Crystal record: Hf2MoZn2 (Cmmm)

The starting structure is a calculated one from the Alexandria database (agm005860765).

Structure relaxed by r2SCAN in our DFT code. Also run on that structure: the hybrid HSE06 (our DFT code). Relaxed separately: PBEsol (our DFT code) and the machine-learned potential PET-MAD-S 1.6.

Computing times, on virtual CPUs of a shared AMD EPYC server
Method | k-points | One run
r2SCAN (our DFT code) | 11×10×10 | 78 s on 1 CPU
r2SCAN (VASP) | 11×10×10 | not given
PBEsol (our DFT code) | 11×10×10 | 56 s on 1 CPU
r2SCAN+SOC (our DFT code) | 11×10×10 | 3 min on 2 CPUs
HSE06 (our DFT code) | 10×10×10 | 58 s on 12 CPUs
PET-MAD-S 1.6 | n/a | under 1 s on 1 CPU
One run is the wall time to compute the 5-atom cell from scratch, at fixed geometry with those k-points, plus any analysis of its bands, orbitals and charges, which differs between methods.

HSE06 tends to make a metal's bands too wide and its moments too large, so a GGA is often nearer to measurement. The density of states is a broadened average over interpolated bands, and can be 20% or more from the value at the Fermi level itself.

Property | Method and value
Formation energy (eV/atom) | r2SCAN gives −0.133, PBEsol gives −0.108, PET-MAD-S 1.6 gives −0.169
Volume per atom (Å³) | r2SCAN gives 17.70, PBEsol gives 17.28, PET-MAD-S 1.6 gives 17.58
Bulk modulus (GPa) | PBEsol gives 132, PET-MAD-S 1.6 gives 120
Density of states at E_F (states/eV per atom) | r2SCAN gives 0.72, HSE06 gives 0.55, PBEsol gives 0.81
Shear modulus (GPa) | PBEsol gives 36, PET-MAD-S 1.6 gives 45
Debye temperature from elasticity (K) | PBEsol gives 233, PET-MAD-S 1.6 gives 258
Highest phonon at Γ (cm⁻¹) | PBEsol gives 260, PET-MAD-S 1.6 gives 266

It has no band gap in r2SCAN, and the states at the Fermi level are mainly Hf d and Mo d. It has none in HSE06 either.

At 0 K, PBEsol finds no imaginary vibration at the zone centre.

The crystal is orthorhombic (Cmmm). Its primitive cell in extended XYZ format, in Å:
5
Lattice="0 0 -3.3682 -3.6583 0 0 -1.8292 7.1807 0" pbc="T T T"
Zn -3.658 4.351 -1.684
Zn -1.829 2.83 -1.684
Mo -1.829 0 -1.684
Hf -3.658 1.527 0
Hf -1.829 5.654 0